Computed properties of Au2CdGeO4 (P-3m1)

Au2CdGeO4 was derived from Ag2CdGeO4 (P-3m1; itself made from NaFeO2 by substitution) by replacing Ag by Au.

The geometry is from PBE+D3(BJ) (GPAW, 800 eV cutoff) under symmetry constraints.

Computing times, on virtual CPUs of a shared server
Method | k-points | One run
PBE+D3(BJ) (GPAW) | 15×15×3 | 2.3 min on 4 CPUs
r2SCAN (VASP) | 15×15×3 | not given
One run is the wall time to compute the 8-atom cell from scratch, at fixed geometry with those k-points, plus any analysis of its bands, orbitals and charges, which differs between methods.

A machine-learned potential finds that this structure, once disturbed, distorts and gains at least 177 meV per atom. The density of states is a broadened average over interpolated bands, and can be 20% or more from the value at the Fermi level itself.

data_Au2CdGeO4
_symmetry_space_group_name_H-M 'P-3m1'
_symmetry_Int_Tables_number 164
_cell_length_a 2.981
_cell_length_b 2.981
_cell_length_c 14.123
_cell_angle_alpha 90
_cell_angle_beta 90
_cell_angle_gamma 120
loop_
_atom_site_label
_atom_site_fract_x
_atom_site_fract_y
_atom_site_fract_z
O1 0.3333 0.6667 0.0673
O2 0.3333 0.6667 0.3977
Ge1 0 0 0
Au1 0.6667 0.3333 0.2741
Cd1 0 0 0.5

Property | PBE+D3(BJ)
Formation energy (eV/atom) | −0.453
Volume per atom (Å³) | 13.58
Density of states at E_F (states/eV per atom) | 0.55

It has no band gap in PBE+D3(BJ), and the states at the Fermi level are mainly O p and Au d.